Monoclinic RuTlOCl4 from first principles

The starting structure is a calculated one, made by putting other elements into a structure from the Materials Project or the Crystallography Open Database and relaxing it with the learned potential PET-OMat.

Method
Our DFT code relaxed the cell in r2SCAN+rVV10, with our DFT code's soft PAW datasets, plane waves to 500 eV, Gaussian smearing of 0.1 eV. That geometry also served for the hybrid HSE06 (our DFT code). A copy was also relaxed with rVV10 (our DFT code).

Computing times, on virtual CPUs of a shared AMD EPYC server
Method | k-points | One run
r2SCAN+rVV10 (our DFT code) | 10×10×5 | 1.7 min on 1 CPU
r2SCAN+rVV10 (VASP) | 10×10×5 | not given
rVV10 (our DFT code) | 10×10×5 | 72 s on 1 CPU
r2SCAN (our DFT code) | 10×10×5 | 50 s on 1 CPU
HSE06 (our DFT code) | 10×10×5 | 49 s on 8 CPUs
PBEsol+DMFT (w2dynamics) | 10×10×6 | not given
One run is the wall time to compute the 7-atom cell from scratch, at fixed geometry with those k-points, plus any analysis of its bands, orbitals and charges, which differs between methods. DMFT's k-points and times are for primitive cells, which can have fewer atoms, and one run covers its bands and all the iterations of its loop.

HSE06 tends to make a metal's bands too wide and its moments too large, so a GGA is often nearer to measurement. The density of states is a broadened average over interpolated bands, and can be 20% or more from the value at the Fermi level itself.

Structure
{"space_group": "C2/m (No. 12)", "abc_angstrom": [11.9, 3.659, 7.074], "angles": [90, 107.95, 90], "sites": [["O", "2c", 0, 0, 0.5], ["Cl", "4i", 0.3545, 0, 0.1859], ["Cl", "4i", 0.6411, 0, 0.3296], ["Ru", "2d", 0, 0.5, 0.5], ["Tl", "2a", 0, 0, 0]]}

Properties
Formation energy (eV/atom): r2SCAN+rVV10 gives −0.977, rVV10 gives −0.963
Volume per atom (Å³): r2SCAN+rVV10 gives 20.93, rVV10 gives 21.69
Bulk modulus (GPa): rVV10 gives 39
Density of states at E_F (states/eV per atom): r2SCAN+rVV10 gives 0.35, HSE06 gives 0.28, rVV10 gives 0.45
Shear modulus (GPa): rVV10 gives 22
Highest phonon at Γ (cm⁻¹): rVV10 gives 685

It has no band gap in r2SCAN+rVV10, and the states at the Fermi level are mainly Cl p and Ru d. It has none in HSE06 either. Dynamical mean-field theory (PBEsol+DMFT in w2dynamics; U = 4.8 eV and J = 0.62 eV on Ru d; a static U of 4 eV on Cl p and 8 eV on O p) describes the paramagnet at 600 K. Such results depend on U and J, and some true Mott insulators stay metals. The paramagnet is a Fermi liquid. It has a mass enhancement of 1.1 and no large unscreened d moment.

Stability
At 0 K, rVV10 finds no imaginary vibration at the zone centre.